Computed properties of Sn3Ge4Si3 (Cm)

The starting structure is that of Ge (Fd-3m), with 3/10 of the Ge replaced by Si and 3/10 of the Ge replaced by Sn in one ordered arrangement.

How was it computed?
Structure relaxed by PBE in the program VASP. Relaxed separately: the machine-learned potential PET-MAD-S 1.6.

Computing times, on virtual CPUs of a shared server
Method | k-points | One run
PBE (VASP) | 6×6×6 | 3.1 min on 8 CPUs
PET-MAD-S 1.6 | n/a | under 1 s on 1 CPU
One run is the wall time to compute the 10-atom cell from scratch, at fixed geometry with those k-points, plus any analysis of its bands, orbitals and charges, which differs between methods.

Where are the atoms?
The crystal is monoclinic (Cm). Its primitive cell in fractional coordinates:
a, b, c = 4.205, 7.252, 9.405 Å; α, β, γ = 75.11°, 102.92°, 106.85°
Si 0.1862 0.5885 0.7838
Si 0.8049 0.4092 0.2006
Si 0.3987 0.185 0.6124
Ge 0.9985 0.0115 0.9855
Ge 0.6127 0.8081 0.4173
Ge 0.2061 0.8516 0.5606
Ge 0.9957 0.2504 0.7409
Sn 0.6027 0.0547 0.1508
Sn 0.7917 0.6449 0.9385
Sn 0.4028 0.446 0.3596

What does the calculation predict?
Formation energy (eV/atom): PBE gives 0.092, PET-MAD-S 1.6 gives 0.089
Volume per atom (Å³): PBE gives 26.18, PET-MAD-S 1.6 gives 25.47
Bulk modulus (GPa): PET-MAD-S 1.6 gives 61

It has no band gap in PBE.

What is known of its stability?
At 0 K, PET-MAD-S 1.6 finds no imaginary vibration in a supercell of 80 atoms. In PBE it is unstable against its elements.